Crystal record: Sn4S2TeSe (P2/c)

Sn4S2TeSe was built from Pb2STe (R-3m) by replacing Pb by Sn, then making a 2 + 2 superlattice of Te and Se (11-20) planes ({110} on the underlying cubic axes).

Structure relaxed by PBEsol in the program VASP. Relaxed separately: the machine-learned potential SevenNet-0.

Computing times, on virtual CPUs of a shared server
Method | k-points | One run
PBEsol (VASP) | 4×4×3 | 5.3 min on 2 CPUs
SevenNet-0 | n/a | under 1 s on 1 CPU
One run is the wall time to compute the 16-atom cell from scratch, at fixed geometry with those k-points, plus any analysis of its bands, orbitals and charges, which differs between methods.

The formation energy's elemental references include the S8 molecule.

data_Sn4S2TeSe
_symmetry_space_group_name_H-M 'P2/c'
_symmetry_Int_Tables_number 13
_cell_length_a 7.235
_cell_length_b 8.396
_cell_length_c 7.279
_cell_angle_alpha 90
_cell_angle_beta 109.53
_cell_angle_gamma 90
loop_
_atom_site_label
_atom_site_fract_x
_atom_site_fract_y
_atom_site_fract_z
S1 0 0.3761 0.25
S2 0 0.1266 0.75
Se1 0.5 0.6251 0.25
Te1 0.5 0.1243 0.25
Sn1 0.2367 0.6187 0.4887
Sn2 0.2252 0.1319 0.4971

Formation energy (eV/atom): PBEsol gives −0.398, SevenNet-0 gives −0.391
Volume per atom (Å³): PBEsol gives 26.05, SevenNet-0 gives 28.44

It has no band gap in PBEsol.

At 0 K, SevenNet-0 finds it unstable, with imaginary vibration at the zone centre (down to 51i cm⁻¹).